Relaxed structures: In3Ga3SeTe5

One point defect at a time was put into In3Ga3SeTe5: Ga vacancy (site 3 of 3); Ga-on-In antisite (site 1 of 3). The perfect cell has 36 atoms. Its lattice was held, and the atoms relaxed.

In3Ga3SeTe5 (Cm), relaxed in r2SCAN+D3(BJ):
{"group": "Cm", "cell": {"a": 17.998, "b": 4.144, "c": 10.621, "beta": 103.7}, "sites": [["Ga", "2a", 0.065, 0.5, 0.0928], ["Ga", "2a", 0.1386, 0, 0.4282], ["Ga", "2a", 0.3683, 0.5, 0.5756], ["In", "2a", 0.2458, 0, 0.3028], ["In", "2a", 0.2531, 0.5, 0.6856], ["In", "2a", 0.4327, 0, 0.9261], ["Se", "2a", 0.1564, 0, 0.6626], ["Te", "2a", 0.0468, 0.5, 0.3374], ["Te", "2a", 0.1502, 0, 0.0472], ["Te", "2a", 0.3296, 0.5, 0.9515], ["Te", "2a", 0.3539, 0.5, 0.3218], ["Te", "2a", 0.4595, 0, 0.6683]]}

In3Ga3SeTe5 (Cm), relaxed in r2SCAN+D3(BJ)-ATM:
{"group": "Cm", "cell": {"a": 18.088, "b": 4.148, "c": 10.662, "beta": 104.03}, "sites": [["Ga", "2a", 0.065, 0.5, 0.0928], ["Ga", "2a", 0.1388, 0, 0.4277], ["Ga", "2a", 0.3679, 0.5, 0.5761], ["In", "2a", 0.2455, 0, 0.3032], ["In", "2a", 0.2534, 0.5, 0.6853], ["In", "2a", 0.4328, 0, 0.9259], ["Se", "2a", 0.1571, 0, 0.6616], ["Te", "2a", 0.0472, 0.5, 0.3367], ["Te", "2a", 0.1497, 0, 0.0479], ["Te", "2a", 0.3302, 0.5, 0.951], ["Te", "2a", 0.3532, 0.5, 0.3229], ["Te", "2a", 0.459, 0, 0.6689]]}

A neutral Ga vacancy (site 3 of 3) in In3Ga3SeTe5 (Cm), 36-atom cell, relaxed in r2SCAN+D3(BJ):
35
Lattice="-2.7904 0 10.2483 -8.996 -6.2158 -0.2405 8.996 -6.2158 0.2405" pbc="T T T"
Te 2.175 -8.239 0.326
Te 2.175 -4.192 0.326
Te -6.336 -6.216 0.358
Ga 0.887 -10.464 0.945
Ga 0.887 -1.968 0.945
In 3.289 -8.227 2.995
In -5.448 -6.216 3.046
In 3.289 -4.204 2.995
Te -3.682 -8.38 3.254
Te -3.682 -4.051 3.254
Te 5.254 -6.216 3.37
Te -0.16 -10.414 3.47
Te -0.16 -2.017 3.47
Te -0.281 -6.216 3.574
Ga -7.728 -6.216 4.287
Ga 1.095 -8.274 4.445
Ga 1.095 -4.158 4.445
Ga -3.871 -8.283 5.896
Ga -3.871 -4.149 5.896
Ga 4.982 -6.216 6.007
Se -7.947 -6.216 6.725
Te -2.329 -6.216 6.738
Te -2.584 -10.428 6.821
Te -2.584 -2.004 6.821
Se 1.095 -8.398 6.879
Se 1.095 -4.033 6.879
In -6.185 -8.198 7.086
In 2.622 -6.216 7.095
In -6.185 -4.234 7.086
In -3.831 -10.508 9.46
In -3.831 -1.924 9.46
In -2.941 -6.216 9.642
Te -5.275 -8.118 9.818
Te -5.275 -4.313 9.818
Te 3.092 -6.216 9.867

A neutral Ga vacancy (site 3 of 3) in In3Ga3SeTe5 (Cm), 36-atom cell, relaxed in rVV10:
35
Lattice="-2.5694 0 10.3297 -8.8963 -6.3767 -0.4092 8.8963 -6.3767 0.4092" pbc="T T T"
Te -6.188 -6.377 0.183
Te 2.267 -8.455 0.334
Te 2.267 -4.298 0.334
Ga 0.919 -10.712 0.952
Ga 0.919 -2.042 0.952
In -5.277 -6.377 2.925
In 3.388 -8.437 3.054
In 3.388 -4.316 3.054
Te -3.484 -8.591 3.192
Te -3.484 -4.163 3.192
Te -0.149 -10.675 3.539
Te 5.384 -6.377 3.492
Te -0.149 -2.079 3.539
Te -0.232 -6.377 3.609
Ga -7.597 -6.377 4.206
Ga 1.153 -8.495 4.536
Ga 1.153 -4.258 4.536
Ga -3.694 -8.503 5.888
Ga -3.694 -4.25 5.888
Ga 5.096 -6.377 6.185
Se -7.849 -6.377 6.701
Te -2.112 -6.377 6.713
Te -2.364 -10.684 6.854
Te -2.364 -2.069 6.854
Se 1.107 -8.602 7.026
Se 1.107 -4.151 7.026
In -6.06 -8.411 7.107
In -6.06 -4.342 7.107
In 2.68 -6.377 7.28
In -3.654 -10.747 9.542
In -3.654 -2.006 9.542
In -2.751 -6.377 9.698
Te -5.177 -8.331 9.894
Te -5.177 -4.423 9.894
Te 3.163 -6.377 10.107

A neutral Ga vacancy (site 3 of 3) in In3Ga3SeTe5 (Cm), 36-atom cell, relaxed in r2SCAN+D3(BJ)-ATM:
35
Lattice="-2.8323 0 10.2792 -9.0412 -6.2213 -0.2167 9.0412 -6.2213 0.2167" pbc="T T T"
Te 2.176 -8.248 0.328
Te 2.176 -4.195 0.328
Te -6.383 -6.221 0.382
Ga 0.886 -10.472 0.947
Ga 0.886 -1.97 0.947
In 3.288 -8.235 2.999
In 3.288 -4.208 2.999
In -5.493 -6.221 3.07
Te -3.727 -8.388 3.275
Te -3.727 -4.054 3.275
Te 5.253 -6.221 3.373
Te -0.163 -10.423 3.473
Te -0.163 -2.02 3.473
Te -0.29 -6.221 3.592
Ga -7.775 -6.221 4.31
Ga 1.092 -8.28 4.452
Ga 1.092 -4.162 4.452
Ga -3.911 -8.289 5.92
Ga -3.911 -4.153 5.92
Ga 4.984 -6.221 6.012
Te -2.626 -10.437 6.847
Se -7.989 -6.221 6.751
Te -2.366 -6.221 6.76
Te -2.626 -2.006 6.847
Se 1.1 -8.407 6.886
Se 1.1 -4.035 6.886
In -6.225 -8.203 7.114
In 2.625 -6.221 7.105
In -6.225 -4.24 7.114
In -3.872 -10.516 9.489
In -3.872 -1.927 9.489
In -2.981 -6.221 9.668
Te -5.314 -8.123 9.847
Te -5.314 -4.32 9.847
Te 3.096 -6.221 9.879

A neutral Ga-on-In antisite (site 1 of 3) in In3Ga3SeTe5 (Cm), 36-atom cell, relaxed in r2SCAN+D3(BJ):
36
Lattice="-2.7904 0 10.2483 -8.996 -6.2158 -0.2405 8.996 -6.2158 0.2405" pbc="T T T"
Te -6.464 -6.216 0.337
Te 2.536 -8.305 0.534
Te 2.536 -4.126 0.534
Ga 0.867 -10.367 1.012
Ga 0.903 -6.216 0.975
Ga 0.867 -2.065 1.012
In -5.429 -6.216 2.992
Te -3.525 -8.281 3.221
In 3.587 -8.293 3.18
Te -3.525 -4.15 3.221
In 3.587 -4.139 3.18
Te -0.096 -10.34 3.534
Te -0.093 -6.216 3.475
Te 5.461 -6.216 3.487
Te -0.096 -2.091 3.534
Ga -7.702 -6.216 4.239
Ga 1.339 -8.257 4.451
Ga 1.339 -4.175 4.451
Ga -3.969 -8.279 5.829
Ga -3.969 -4.153 5.829
Ga 4.929 -6.216 6.102
Se -8.028 -6.216 6.648
Te -2.63 -10.373 6.833
Te -2.582 -6.216 6.83
Te -2.63 -2.059 6.833
In -6.34 -8.296 6.912
Se 1.122 -8.149 6.874
Se 1.122 -4.283 6.874
In -6.34 -4.135 6.912
Ga 2.7 -6.216 7.141
In -3.827 -10.372 9.461
In -3.8 -6.216 9.453
In -3.827 -2.059 9.461
Te -5.731 -8.282 9.676
Te -5.731 -4.149 9.676
Te 3.21 -6.216 9.756

A neutral Ga-on-In antisite (site 1 of 3) in In3Ga3SeTe5 (Cm), 36-atom cell, relaxed in rVV10:
36
Lattice="-2.5694 0 10.3297 -8.8963 -6.3767 -0.4092 8.8963 -6.3767 0.4092" pbc="T T T"
Te -6.31 -6.377 0.175
Te 2.589 -8.521 0.541
Te 2.589 -4.232 0.541
Ga 0.887 -10.636 1.034
Ga 0.925 -6.377 0.995
Ga 0.887 -2.118 1.034
In -5.276 -6.377 2.885
Te -3.349 -8.497 3.144
Te -3.349 -4.257 3.144
In 3.639 -8.508 3.243
In 3.639 -4.246 3.243
Te -0.106 -10.609 3.613
Te -0.102 -6.377 3.553
Te 5.536 -6.377 3.57
Te -0.106 -2.144 3.613
Ga -7.586 -6.377 4.175
Ga 1.352 -8.471 4.556
Ga 1.352 -4.282 4.556
Ga -3.766 -8.493 5.818
Ga -3.766 -4.26 5.818
Ga 5.044 -6.377 6.256
Se -7.908 -6.377 6.646
Te -2.389 -10.637 6.838
Te -2.345 -6.377 6.831
Te -2.389 -2.116 6.838
In -6.188 -8.511 6.926
In -6.188 -4.242 6.926
Se 1.147 -8.362 7.04
Se 1.147 -4.391 7.04
Ga 2.765 -6.377 7.324
In -3.617 -10.641 9.519
In -3.588 -6.377 9.508
In -3.617 -2.112 9.519
Te -5.547 -8.496 9.739
Te -5.547 -4.257 9.739
Te 3.291 -6.377 9.996

A neutral Ga-on-In antisite (site 1 of 3) in In3Ga3SeTe5 (Cm), 36-atom cell, relaxed in r2SCAN+D3(BJ)-ATM:
36
Lattice="-2.8323 0 10.2792 -9.0412 -6.2213 -0.2167 9.0412 -6.2213 0.2167" pbc="T T T"
Te -6.506 -6.221 0.362
Te 2.539 -8.313 0.535
Te 2.539 -4.13 0.535
Ga 0.869 -10.376 1.011
Ga 0.905 -6.221 0.975
Ga 0.869 -2.067 1.011
In -5.472 -6.221 3.018
Te -3.567 -8.289 3.249
In 3.59 -8.3 3.183
Te -3.567 -4.154 3.249
In 3.59 -4.142 3.183
Te -0.097 -10.35 3.534
Te -0.094 -6.221 3.476
Te 5.464 -6.221 3.492
Te -0.097 -2.093 3.534
Ga -7.746 -6.221 4.264
Ga 1.338 -8.264 4.453
Ga 1.338 -4.179 4.453
Ga -4.012 -8.286 5.858
Ga -4.012 -4.157 5.858
Ga 4.931 -6.221 6.107
Se -8.071 -6.221 6.674
Te -2.674 -10.382 6.86
In -6.384 -8.304 6.943
Se 1.124 -8.156 6.877
Te -2.626 -6.221 6.858
Se 1.124 -4.287 6.877
In -6.384 -4.139 6.943
Te -2.674 -2.06 6.86
Ga 2.701 -6.221 7.146
In -3.87 -10.381 9.491
In -3.844 -6.221 9.484
In -3.87 -2.061 9.491
Te -5.774 -8.29 9.709
Te -5.774 -4.153 9.709
Te 3.212 -6.221 9.764
